Crystal record: Li3Hg2SbO6 (C2/m)

Li3Hg2SbO6 was modelled from Li3Zn2SbO6 (C2/m) by replacing Zn by Hg.

Method
The geometry is from LDA (VASP, 520 eV cutoff) under symmetry constraints. Single-point runs followed with the hybrid HSE06@PBE (GPAW). Values from the machine-learned potential PET-OMat-S follow a separate relaxation.

Computing times, on virtual CPUs of a shared server
Method | k-points | One run
LDA (VASP) | 8×8×7 | not given
r2SCAN (VASP) | 8×8×7 | not given
HSE06@PBE (GPAW) | 5×5×4 | 32 min on 8 CPUs
PET-OMat-S | n/a | under 1 s on 1 CPU
One run is the wall time to compute the 12-atom cell from scratch, at fixed geometry with those k-points, plus any analysis of its bands, orbitals and charges, which differs between methods.

A machine-learned potential finds that this structure, once disturbed, distorts and gains at least 19 meV per atom. The HSE06@PBE k-mesh misses a band edge, which was reached by a step of 0.09 eV along the LDA bands. Spin-orbit coupling is left out of the properties listed below, though the crystal holds Hg. In LDA, the valence edge lies off the points of symmetry and was only roughly located, which at times puts the hole mass 10% or more off.

Properties
Band gap (eV): LDA gives 0.66, HSE06@PBE gives 2.03
Formation energy (eV/atom): LDA gives −1.561
Volume per atom (Å³): LDA gives 11.29, PET-OMat-S gives 12.26
Harmonic-mean electron mass (m_e): LDA gives 0.311
Harmonic-mean hole mass (m_e): LDA gives 1.19

In LDA the gap is indirect; the valence edge is mainly O p and Hg d; the conduction edge is mainly O p, Hg s and O s.

Stability
At 0 K, PET-OMat-S finds it unstable against strain.

Structure
The crystal is monoclinic (C2/m). Its primitive cell in fractional coordinates:
a, b, c = 5.705, 5.705, 5.23 Å; α, β, γ = 100.37°, 100.37°, 121.23°
Li 0.8627 0.1373 0.5
Li 0.1373 0.8627 0.5
Li 0.5 0.5 0.5
O 0.0769 0.3558 0.2578
O 0.2206 0.2206 0.7709
O 0.9231 0.6442 0.7422
O 0.3558 0.0769 0.2578
O 0.7794 0.7794 0.2291
O 0.6442 0.9231 0.7422
Hg 0.6738 0.3262 0
Hg 0.3262 0.6738 0
Sb 0 0 0